Relaxed structures: SiS2

Biaxial strain was applied to SiS2 in the (100) plane. Positive strain is tensile. The atoms and the rest of the lattice relaxed, so that the only stress is the imposed one.

SiS2 (Ibam), -2.4% biaxial strain in the (100) plane, relaxed in PBE+D3(BJ) (Quantum ESPRESSO):
{"group": "Ibam", "cell": {"a": 5.468, "b": 9.294, "c": 5.39}, "sites": [["S", "8j", 0.2188, 0.1227, 0], ["Si", "4a", 0, 0, 0.25]]}

SiS2 (Ibam), -2.4% biaxial strain in the (100) plane, relaxed in LDA (CP2K):
{"group": "Ibam", "cell": {"a": 5.504, "b": 8.892, "c": 5.354}, "sites": [["S", "8j", 0.2174, 0.1254, 0], ["Si", "4a", 0, 0, 0.25]]}

SiS2 (Ibam), -1.2% biaxial strain in the (100) plane, relaxed in PBE+D3(BJ) (Quantum ESPRESSO):
{"group": "Ibam", "cell": {"a": 5.426, "b": 9.408, "c": 5.456}, "sites": [["S", "8j", 0.2184, 0.1212, 0], ["Si", "4a", 0, 0, 0.25]]}

SiS2 (Ibam), -1.2% biaxial strain in the (100) plane, relaxed in LDA (CP2K):
{"group": "Ibam", "cell": {"a": 5.454, "b": 9.002, "c": 5.42}, "sites": [["S", "8j", 0.2177, 0.1237, 0], ["Si", "4a", 0, 0, 0.25]]}

SiS2 (Ibam), +1.2% biaxial strain in the (100) plane, relaxed in PBE+D3(BJ) (Quantum ESPRESSO):
{"group": "Ibam", "cell": {"a": 5.343, "b": 9.637, "c": 5.589}, "sites": [["S", "8j", 0.2175, 0.1185, 0], ["Si", "4a", 0, 0, 0.25]]}

SiS2 (Ibam), +1.2% biaxial strain in the (100) plane, relaxed in LDA (CP2K):
{"group": "Ibam", "cell": {"a": 5.364, "b": 9.22, "c": 5.552}, "sites": [["S", "8j", 0.2174, 0.1208, 0], ["Si", "4a", 0, 0, 0.25]]}

SiS2 (Ibam), +2.4% biaxial strain in the (100) plane, relaxed in PBE+D3(BJ) (Quantum ESPRESSO):
{"group": "Ibam", "cell": {"a": 5.3, "b": 9.751, "c": 5.655}, "sites": [["S", "8j", 0.217, 0.1172, 0], ["Si", "4a", 0, 0, 0.25]]}

SiS2 (Ibam), +2.4% biaxial strain in the (100) plane, relaxed in LDA (CP2K):
{"group": "Ibam", "cell": {"a": 5.318, "b": 9.33, "c": 5.617}, "sites": [["S", "8j", 0.2172, 0.1195, 0], ["Si", "4a", 0, 0, 0.25]]}

SiS2 (Ibam), +2.4% biaxial strain in the (100) plane, other dimensions held, relaxed in PBE+D3(BJ) (Quantum ESPRESSO):
{"group": "Ibam", "cell": {"a": 5.384, "b": 9.751, "c": 5.655}, "sites": [["S", "8j", 0.2145, 0.1169, 0], ["Si", "4a", 0, 0, 0.25]]}

SiS2 (Ibam), +2.4% biaxial strain in the (100) plane, other dimensions held, relaxed in LDA (CP2K):
{"group": "Ibam", "cell": {"a": 5.41, "b": 9.33, "c": 5.617}, "sites": [["S", "8j", 0.2141, 0.1192, 0], ["Si", "4a", 0, 0, 0.25]]}
